Relaxed structures: Mg2AlNbO6

In Mg2AlNbO6, one Al atom in 4 was replaced by Si or Ge. All runs used one cell of 40 atoms, in which the atoms and the lattice relaxed.

Si substituting for Al in Mg2AlNbO6 (R3), 1 in 4, spin-polarized, relaxed in LDA (VASP):
{"group": "R3", "cell": {"a": 10.01, "c": 13.616}, "sites": [["Al", "9b", 0.1654, 0.3334, 0.1854], ["Mg", "3a", 0, 0, 0.3543], ["Mg", "3a", 0, 0, 0.6392], ["Mg", "9b", 0.0002, 0.4992, 0.6412], ["Mg", "9b", 0.0015, 0.4994, 0.3544], ["Nb", "3a", 0, 0, 0.147], ["Nb", "9b", 0.0007, 0.502, 0.1461], ["O", "9b", 0.0001, 0.1429, 0.7587], ["O", "9b", 0.0062, 0.8178, 0.5814], ["O", "9b", 0.0088, 0.3195, 0.5812], ["O", "9b", 0.0142, 0.8537, 0.2471], ["O", "9b", 0.0188, 0.6836, 0.0878], ["O", "9b", 0.0189, 0.1827, 0.0885], ["O", "9b", 0.1613, 0.1448, 0.9104], ["O", "9b", 0.1639, 0.4789, 0.0883], ["Si", "3a", 0, 0, 0.8484]]}

Ge substituting for Al in Mg2AlNbO6 (R3), 1 in 4, spin-polarized, relaxed in LDA (VASP):
{"group": "R3", "cell": {"a": 10.064, "c": 13.657}, "sites": [["Al", "9b", 0.0002, 0.4992, 0.8525], ["Ge", "3a", 0, 0, 0.8529], ["Mg", "3a", 0, 0, 0.3541], ["Mg", "3a", 0, 0, 0.64], ["Mg", "9b", 0.0016, 0.4999, 0.3541], ["Mg", "9b", 0.1673, 0.3364, 0.9755], ["Nb", "3a", 0, 0, 0.1469], ["Nb", "9b", 0.005, 0.5037, 0.146], ["O", "9b", 0.0047, 0.8194, 0.5807], ["O", "9b", 0.0086, 0.3207, 0.5799], ["O", "9b", 0.0154, 0.8552, 0.2473], ["O", "9b", 0.0184, 0.6831, 0.0886], ["O", "9b", 0.0196, 0.1817, 0.0881], ["O", "9b", 0.1526, 0.0068, 0.7543], ["O", "9b", 0.1658, 0.4791, 0.0883], ["O", "9b", 0.1746, 0.1554, 0.9134]]}
